Magnetic moments of SrMn2B2O6 (I-42m)

The starting structure is that of SrCu2B2O6 (I-42m), with Cu replaced by Mn.

Method
VASP relaxed the atoms and the lattice in PBE+U, with PBE PAW potentials (B, O, Mn_pv, Sr_sv), a 520 eV cutoff, Gaussian smearing of 0.05 eV, U = 3.9 eV on Mn d and 4×4×4 k-points along the computed cell's own vectors. r2SCAN was run once at that geometry, with no U, from the same starting spins. The spins are collinear and spin–orbit coupling is left out, so no moment has an orbital part. An atom's moment is the part within a sphere round it, so the atoms' moments needn't add up to the cell's. In a test, such moments on V to Ni lay typically 0.2 to 0.4 μB from measured ordered moments. In a test, a search of spin orders like the one below ended with antiparallel spins for three in four known antiferromagnets, and with parallel ones for seven in eight ferromagnets.

Computing times, on virtual CPUs of a shared server
Method | k-points | Work | Runs | Total CPU time
PBE+U (VASP) | 4×4×4 | 1 cell of 22 atoms, relaxed | 6 | 2.1 h
r2SCAN (VASP) | 4×4×4 | 1 cell of 22 atoms, fixed geometry | 1 | 43 min
A total includes any relaxation, mostly from another method's geometry, and further runs for band edges, spin states, other properties or references, whose cells and meshes can differ.

The PBE+U formation energy is against the pure elements, each relaxed by the same method but with no U on Mn. It includes the fitted corrections of Wang et al. (2021) that the Materials Project uses: −0.687 eV for each O and −1.668 eV for each Mn. In a test on known compounds, such values lay typically 0.05 eV per atom from measured enthalpies, and over 0.18 in one case of ten. It doesn't show whether the crystal is stable against other compounds.

Structure
The crystal is tetragonal (I-42m). Its 22-atom cell in JSON:
{"lattice_angstrom": [[-4.6904, 4.6904, 3.4963], [4.6904, -4.6904, 3.4963], [4.6904, 4.6904, -3.4963]], "species": ["B", "B", "B", "B", "O", "O", "O", "O", "O", "O", "O", "O", "O", "O", "O", "O", "Mn", "Mn", "Mn", "Mn", "Sr", "Sr"], "fractional": [[0.051, 0.4505, 0.0], [0.949, 0.949, 0.3995], [0.4505, 0.051, 0.0], [0.5495, 0.5495, 0.6005], [0.9459, 0.1263, 0.4971], [0.5512, 0.0541, 0.1804], [0.3708, 0.8737, 0.8196], [0.1263, 0.9459, 0.4971], [0.0541, 0.5512, 0.1804], [0.4488, 0.6292, 0.5029], [0.5569, 0.5569, 0.7909], [0.2339, 0.4431, 0.0], [0.4431, 0.2339, 0.0], [0.7661, 0.7661, 0.2091], [0.6292, 0.4488, 0.5029], [0.8737, 0.3708, 0.8196], [0.2239, 0.2239, 0.7554], [0.5315, 0.7761, 0.0], [0.7761, 0.5315, 0.0], [0.4685, 0.4685, 0.2446], [0.5, 0.0, 0.5], [0.0, 0.5, 0.5]]}

Spin moments in μB, in the same order of atoms:
PBE+U: 0.00 0.00 0.00 0.00 0.02 −0.02 −0.02 0.02 −0.02 0.02 −0.01 0.01 0.01 −0.01 0.02 −0.02 4.60 −4.60 −4.60 4.60 0.00 0.00
r2SCAN: 0.00 0.00 0.00 0.00 0.04 −0.04 −0.04 0.04 −0.04 0.04 −0.02 0.02 0.02 −0.02 0.04 −0.04 4.50 −4.50 −4.50 4.50 0.00 0.00

Results
Property | Method and value
Net spin moment of the 22-atom cell | PBE+U gives 0.00 μB, r2SCAN gives 0.00 μB
Formation energy | PBE+U gives −2.655 eV/atom
Volume | PBE+U gives 13.99 Å³ per atom

In PBE+U the state given has antiparallel spins that cancel, and a gap at the computed k-points. Its spins started with sizes of 5 μB on Mn. The crystal was first relaxed from a start with parallel spins, and two other patterns of signs were then tried at that geometry. The lower lay 22 meV per atom of Mn below the first state, so it was relaxed in its turn and is the one given. The first had parallel spins, with a net moment of 20.00 μB for this cell. An order that wasn't tried may lie lower. The relaxation kept the symmetry of the atoms and their starting spins. Any distortions of under 0.02 Å were then averaged out.